Relaxed structures: SiGe

One point defect at a time was put into strained SiGe: Ge vacancy (next to 3 Ge and 1 Si); Si-on-Ge antisite (next to 1 Ge and 3 Si); Ge interstitial. The perfect cell has 64 atoms. Its lattice was held, and the atoms relaxed.

A neutral Ge vacancy (next to 3 Ge and 1 Si) in SiGe (P21/m), under +2% of biaxial strain in the (001) plane ({110} on the underlying cubic axes), 64-atom cell, relaxed in PBEsol:
63
Lattice="-11.2884 0 -0.0015 5.6391 -8.0031 7.7746 5.6391 8.0031 7.7746" pbc="T T T"
Ge -4.995 -0.987 1.896
Ge 0.662 -0.993 1.907
Si -0.71 1.027 1.917
Si -6.401 1.022 1.953
Ge -7.737 -2.96 3.868
Ge -2.096 -3.007 3.873
Ge -3.563 -1.017 3.899
Ge 2.134 -0.871 3.896
Ge -2.117 0.976 3.869
Ge -7.866 1.345 3.891
Ge -3.55 3.001 3.898
Si 0.789 3.001 5.545
Ge -6.32 1.008 5.825
Ge -0.637 1.024 5.843
Ge -6.32 4.994 5.825
Ge -0.637 4.979 5.843
Si -4.921 -5.002 5.948
Si 0.727 -5.002 5.883
Ge -6.311 -2.999 5.889
Ge -0.671 -3.004 5.893
Si -4.926 -1 5.879
Si 0.731 -0.996 5.865
Si -4.918 3.001 5.888
Si 2.144 3.001 7.584
Si -2.161 -6.99 7.821
Si 3.494 -6.996 7.803
Si 2.157 -5.002 7.765
Si -2.161 -3.014 7.821
Si 3.494 -3.008 7.803
Si -3.49 -1.002 7.759
Si 2.153 -1.002 7.76
Si -2.146 1.008 7.768
Si 3.494 1.007 7.756
Si -3.483 3.001 7.755
Si -2.146 4.994 7.768
Si 3.494 4.995 7.756
Si -3.49 7.004 7.759
Si 2.153 7.004 7.76
Si -3.528 -5.002 7.93
Ge 0.67 3.001 9.588
Ge 0.655 -5.002 9.659
Si -0.762 -3.023 9.728
Si 4.93 -3.028 9.691
Ge 0.644 -1.014 9.67
Ge 6.301 -1.008 9.681
Si -0.726 0.996 9.652
Si 4.909 1.004 9.66
Ge 6.306 3.001 9.664
Si -0.726 5.006 9.652
Si 4.909 4.998 9.66
Ge 6.363 -5.002 10.039
Ge 3.522 -2.977 11.643
Ge -2.098 0.959 11.643
Ge 3.543 1.006 11.648
Ge -2.227 -3.346 11.666
Ge 7.773 -1.13 11.671
Ge 2.076 -0.984 11.673
Ge 2.082 3.001 11.68
Ge 7.738 3.001 11.674
Si 6.37 -1.005 13.639
Si 0.713 -1.001 13.653
Ge -0.672 0.998 13.664
Ge 4.968 1.003 13.667

A neutral Si-on-Ge antisite (next to 1 Ge and 3 Si) in SiGe (P21/m), under +2% of biaxial strain in the (001) plane ({110} on the underlying cubic axes), 64-atom cell, relaxed in PBEsol:
64
Lattice="-11.2884 0 -0.0015 5.6391 -8.0031 7.7746 5.6391 8.0031 7.7746" pbc="T T T"
Ge -4.985 -1.001 1.889
Ge 0.666 -0.997 1.896
Si -6.373 1 1.902
Si -0.727 1 1.896
Ge -7.743 -3.002 3.871
Ge -2.106 -2.996 3.876
Ge -3.558 -0.995 3.904
Ge 2.104 -0.996 3.905
Ge -7.72 1 3.903
Ge -2.101 1 3.871
Ge -3.558 2.995 3.904
Ge 2.104 2.997 3.905
Si -4.921 -4.998 5.878
Si 0.723 -5.002 5.879
Ge -6.31 -2.992 5.881
Ge -0.667 -3 5.882
Si -4.944 -0.968 5.879
Si 0.725 -1.001 5.878
Si -6.314 1 5.881
Ge -0.667 1 5.882
Si -4.944 2.969 5.879
Si 0.725 3.001 5.878
Ge -6.31 4.993 5.881
Ge -0.667 5.001 5.882
Si -2.159 -7.003 7.79
Si 3.486 -7.003 7.787
Si -3.496 -5.001 7.761
Si 2.149 -5.002 7.761
Si -2.163 -2.997 7.783
Si 3.487 -3.003 7.787
Si -3.504 -0.995 7.757
Si 2.157 -0.998 7.757
Si -2.16 1 7.787
Si 3.509 1 7.758
Si -3.504 2.996 7.757
Si 2.157 2.998 7.757
Si -2.163 4.997 7.783
Si 3.487 5.003 7.787
Si -3.496 7.002 7.761
Si 2.149 7.003 7.761
Ge 0.654 -5.001 9.664
Ge 6.306 -5.005 9.67
Si -0.734 -2.997 9.665
Si 4.91 -3.005 9.674
Ge 0.661 -0.997 9.662
Ge 6.299 -1.002 9.669
Si -0.732 1 9.668
Si 4.912 1 9.663
Ge 0.661 2.998 9.662
Ge 6.299 3.003 9.669
Si -0.734 4.998 9.665
Si 4.91 5.006 9.674
Ge -2.104 -3 11.645
Ge -2.104 1 11.646
Ge 3.538 1 11.643
Ge 3.533 -3.006 11.651
Ge 2.09 -1.001 11.675
Ge 7.735 -1 11.677
Ge 2.09 3.002 11.675
Ge 7.735 3.001 11.677
Si 0.718 -1.005 13.652
Si 6.362 -1.001 13.653
Ge -0.671 1 13.656
Ge 4.972 1 13.657

A neutral Ge interstitial in SiGe (P21/m), under +2% of biaxial strain in the (001) plane ({110} on the underlying cubic axes), 64-atom cell, relaxed in PBEsol:
65
Lattice="-11.2884 0 -0.0015 5.6391 -8.0031 7.7746 5.6391 8.0031 7.7746" pbc="T T T"
Ge -4.98 -1 1.892
Ge 0.654 -1 1.877
Si -6.36 0.995 1.89
Si -0.741 0.987 1.891
Ge -7.725 -2.97 3.87
Ge -2.096 -2.991 3.879
Ge -3.551 -1 3.902
Ge 2.087 -1 3.885
Ge -7.725 0.969 3.87
Ge -2.096 0.99 3.879
Ge 1.986 2.851 3.9
Ge -3.532 2.989 3.903
Si -4.883 -4.967 5.882
Si 0.697 -4.984 5.915
Ge -6.292 -2.997 5.879
Ge -0.678 -2.986 5.904
Si -4.917 -1 5.881
Si 0.724 -1 5.863
Ge -6.292 0.996 5.879
Ge -0.678 0.986 5.904
Si -4.883 2.966 5.882
Si 0.697 2.983 5.915
Ge -6.297 4.939 5.939
Ge -0.662 4.992 5.894
Si 2.261 -1 7.639
Si -2.149 -6.996 7.793
Si 3.452 -7.005 7.808
Si -3.475 -5 7.768
Si 2.155 -4.997 7.761
Si -2.175 -2.987 7.801
Si 3.509 -3.023 7.775
Si -3.5 -1 7.763
Si -2.175 0.986 7.801
Si 3.509 1.023 7.775
Si -3.475 2.999 7.768
Si 2.155 2.996 7.761
Si -2.149 4.995 7.793
Si 3.452 5.004 7.808
Si -3.449 7.003 7.799
Si 2.144 7.003 7.764
Ge 0.77 -1 9.538
Ge 6.273 -5.018 9.627
Ge 6.278 -1 9.635
Ge 6.273 3.018 9.627
Ge 0.676 -5.017 9.672
Si -0.715 -3.021 9.654
Si 4.915 -3.01 9.663
Si -0.715 1.02 9.654
Si 4.915 1.009 9.663
Ge 0.676 3.016 9.672
Si -0.721 5.007 9.665
Si 4.898 5.015 9.665
Ge 3.565 -3.037 11.649
Ge -0.801 -1 11.636
Ge 3.565 1.036 11.649
Ge -2.203 -3.164 11.66
Ge 2.168 -1 11.671
Ge 7.664 -1 11.677
Ge -2.203 1.164 11.66
Ge 2.107 3.014 11.677
Ge 7.625 3.151 11.675
Si 0.75 -1 13.694
Si 6.34 -1 13.686
Ge 4.977 1.01 13.669
Ge -0.658 1.063 13.714
